Crystal record: Ca2MnNiO6 (P4/mmm)

This crystal was derived from Ca2MnCoO6 (P4/mmm; itself made from SrFeO3 by substitution) by replacing Co by Ni.

The geometry is from PBEsol (VASP, 520 eV cutoff) under symmetry constraints. Values from the machine-learned potential PET-OMat-S follow a separate relaxation.

Computing times, on virtual CPUs of a shared server
Method | k-points | One run
PBEsol (VASP) | 8×8×4 | 3.8 min on 2 CPUs
PET-OMat-S | n/a | under 1 s on 1 CPU
One run is the wall time to compute the 10-atom cell from scratch, at fixed geometry with those k-points, plus any analysis of its bands, orbitals and charges, which differs between methods.

A machine-learned potential finds that this structure, once disturbed, distorts and gains at least 61 meV per atom. PBEsol often misses the gap of magnetic compounds like this one. The formation energy's elemental references include antiferromagnetic fcc Mn. The spins were started parallel, and another order may lie lower.

Property | Method and value
Formation energy (eV/atom) | PBEsol gives −1.975
Spin moment per atom (μB) | PBEsol gives 0.25
Volume per atom (Å³) | PBEsol gives 10.17, PET-OMat-S gives 11.08
Bulk modulus (GPa) | PET-OMat-S gives 118

It has no band gap in PBEsol, and the states at the Fermi level are mainly O p, Mn d and Ni d.

At 0 K, PET-OMat-S finds it unstable, with imaginary vibration at the zone centre (down to 48i cm⁻¹).

The crystal is tetragonal (P4/mmm). Its primitive cell in JSON:
{"lattice_angstrom": [[3.7306, 0.0, 0.0], [0.0, 3.7306, 0.0], [0.0, 0.0, 7.3073]], "species": ["O", "O", "O", "O", "O", "O", "Ca", "Ca", "Mn", "Ni"], "fractional": [[0.5, 0.5, 0.7509], [0.0, 0.5, 0.0], [0.5, 0.0, 0.0], [0.5, 0.5, 0.2491], [0.0, 0.5, 0.5], [0.5, 0.0, 0.5], [0.0, 0.0, 0.7368], [0.0, 0.0, 0.2632], [0.5, 0.5, 0.0], [0.5, 0.5, 0.5]]}